Relaxed structures: HgZnO2

In HgZnO2, one O atom in 18 (4-fold site) was replaced by N, P or S. All runs used one cell of 36 atoms, in which the atoms and the lattice relaxed.

N substituting for O (4-fold site) in HgZnO2 (P3m1), 1 in 18, spin-polarized, relaxed in PBEsol (Quantum ESPRESSO):
{"group": "R3m", "cell": {"a": 9.959, "c": 17.756}, "sites": [["Hg", "3a", 0, 0, 0.1838], ["Hg", "3a", 0, 0, 0.5079], ["Hg", "3a", 0, 0, 0.8419], ["Hg", "18c", 0.0014, 0.3304, 0.1762], ["N", "3a", 0, 0, 0.301], ["O", "3a", 0, 0, 0.6322], ["O", "3a", 0, 0, 0.9649], ["O", "9b", 0.1071, 0.5536, 0.1099], ["O", "9b", 0.1078, 0.2156, 0.1084], ["O", "9b", 0.1104, 0.5552, 0.4425], ["O", "18c", 0.0004, 0.3329, 0.633], ["Zn", "9b", 0.1088, 0.2176, 0.3351], ["Zn", "9b", 0.1109, 0.2217, 0.001], ["Zn", "9b", 0.1111, 0.2221, 0.6683]]}

P substituting for O (4-fold site) in HgZnO2 (P3m1), 1 in 18, spin-polarized, relaxed in PBEsol (Quantum ESPRESSO):
{"group": "R3m", "cell": {"a": 10.119, "c": 17.765}, "sites": [["Hg", "3a", 0, 0, 0.1695], ["Hg", "3a", 0, 0, 0.5022], ["Hg", "3a", 0, 0, 0.8401], ["Hg", "18c", 0.01, 0.3424, 0.8432], ["O", "3a", 0, 0, 0.6307], ["O", "3a", 0, 0, 0.9647], ["O", "9b", 0.0989, 0.5494, 0.1156], ["O", "9b", 0.1091, 0.5546, 0.7719], ["O", "9b", 0.1111, 0.5555, 0.4427], ["O", "18c", 0.0014, 0.3398, 0.3003], ["P", "3a", 0, 0, 0.3012], ["Zn", "9b", 0.0819, 0.541, 0.0082], ["Zn", "9b", 0.1093, 0.2186, 0.6679], ["Zn", "9b", 0.111, 0.2221, 0.9979]]}

S substituting for O (4-fold site) in HgZnO2 (P3m1), 1 in 18, relaxed in PBEsol (Quantum ESPRESSO):
{"group": "R3m", "cell": {"a": 10.122, "c": 17.749}, "sites": [["Hg", "3a", 0, 0, 0.1609], ["Hg", "3a", 0, 0, 0.5038], ["Hg", "3a", 0, 0, 0.8412], ["Hg", "18c", 0.0064, 0.3384, 0.8439], ["O", "3a", 0, 0, 0.6318], ["O", "3a", 0, 0, 0.9664], ["O", "9b", 0.1021, 0.5511, 0.1144], ["O", "9b", 0.1022, 0.5511, 0.7727], ["O", "9b", 0.111, 0.5555, 0.4434], ["O", "18c", 0.0013, 0.3393, 0.3007], ["S", "3a", 0, 0, 0.2964], ["Zn", "9b", 0.0851, 0.5426, 0.0072], ["Zn", "9b", 0.1094, 0.2188, 0.6685], ["Zn", "9b", 0.1098, 0.5549, 0.665]]}
